Computed properties of Co8Fe4SnSi3 (Pm-3m)

Co8Fe4SnSi3 was modelled from Co2FeSi (Fm-3m) by replacing 25% of the Si by Ge in an ordered pattern, then replacing Ge by Sn.

How was it computed?
r2SCAN: meta-GGA DFT (VASP), gave the structure
PBEsol: plane-wave DFT (VASP), relaxed for itself
optB88-vdW+SOC: plane-wave DFT (VASP), at the r2SCAN geometry

Computing times, on virtual CPUs of a shared Intel Xeon server
Method | k-points | One run
r2SCAN (VASP) | 6×6×6 | not given
PBEsol (VASP) | 6×6×6 | not given
optB88-vdW+SOC (VASP) | 6×6×6 | not given
r2SCAN-L (VASP) | 6×6×6 | not given
PBEsol+DMFT (w2dynamics) | 8×8×8 | 10 min on 16 CPUs
One run is the wall time to compute the 16-atom cell from scratch, at fixed geometry with those k-points, plus any analysis of its bands, orbitals and charges, which differs between methods. DMFT's k-points and times are for primitive cells, which can have fewer atoms, and one run covers its bands and all the iterations of its loop.

r2SCAN tends to overstate a metal's moments. The density of states is a broadened average over interpolated bands, and can be 20% or more from the value at the Fermi level itself. The spins were started parallel, and another order may lie lower.

Where are the atoms?
{"space_group": "Pm-3m (No. 221)", "abc_angstrom": [5.696, 5.696, 5.696], "angles": [90, 90, 90], "sites": [["Sn", "1b", 0.5, 0.5, 0.5], ["Si", "3d", 0, 0, 0.5], ["Fe", "1a", 0, 0, 0], ["Fe", "3c", 0, 0.5, 0.5], ["Co", "8g", 0.242, 0.242, 0.242]]}

What does the calculation predict?
Property | Method and value
Formation energy (eV/atom) | r2SCAN gives −0.323, PBEsol gives −0.291
Spin moment per atom (μB) | r2SCAN gives 1.50, PBEsol gives 1.28, optB88-vdW+SOC gives 1.28
Volume per atom (Å³) | r2SCAN gives 11.55, PBEsol gives 11.19
Density of states within 0.4 eV of E_F (states/eV per atom) | r2SCAN gives 0.36, PBEsol gives 1.09, optB88-vdW+SOC gives 1.14

It has no band gap in r2SCAN, and the states at the Fermi level are mainly Co d and Fe d. Dynamical mean-field theory (PBEsol+DMFT in w2dynamics; U = 7.3 eV and J = 0.88 eV on Co d; U = 6.6 eV and J = 0.82 eV on Fe d) describes the paramagnet at 600 K. Such results depend on U and J. The paramagnet is a bad metal, in which d electrons of Fe scatter too strongly to form quasiparticles, so it has no mass enhancement. It has unscreened d moments of up to 2.5 μB.

What is known of its stability?
At 0 K, the machine-learned potential SevenNet-0 finds no imaginary vibration at the zone centre.